Computed properties of SnZn3Se2Te2 (Pm)

This crystal was built from SnGe3Se2Te2 (Pm; itself made from GeSe by substitution) by replacing Ge by Zn.

rev-vdW-DF2: plane-wave DFT (VASP), gave the structure

Computing times, on virtual CPUs of a shared server
Method | k-points | One run
rev-vdW-DF2 (VASP) | 8×8×3 | 3.6 min on 8 CPUs
One run is the wall time to compute the 8-atom cell from scratch, at fixed geometry with those k-points, plus any analysis of its bands, orbitals and charges, which differs between methods.

An atom moved by 1.2 Å as the cell relaxed, so its bonds may not be those that it was built with. The density of states is a broadened average over interpolated bands, and can be 20% or more from the value at the Fermi level itself.

Property | rev-vdW-DF2
Formation energy (eV/atom) | −0.307
Volume per atom (Å³) | 24.07
Density of states at E_F (states/eV per atom) | 0.28

It has no band gap in rev-vdW-DF2. Local-orbital rev-vdW-DF2 in the program CP2K has no result, as it failed a test of convergence.

The crystal is monoclinic (Pm). Its primitive cell in POSCAR format:
SnZn3Se2Te2
1.0
4.1439 0 -0.0266
0 4.1006 0
-0.059 0 11.3346
Zn Se Sn Te
3 2 1 2
Direct
0.2574 0.5 0.1375
0.7332 0 0.3849
0.1466 0.5 0.6276
0.2722 0.5 0.853
0.7925 0 0.6135
0.7466 0 0.8623
0.7669 0 0.1328
0.2846 0.5 0.3884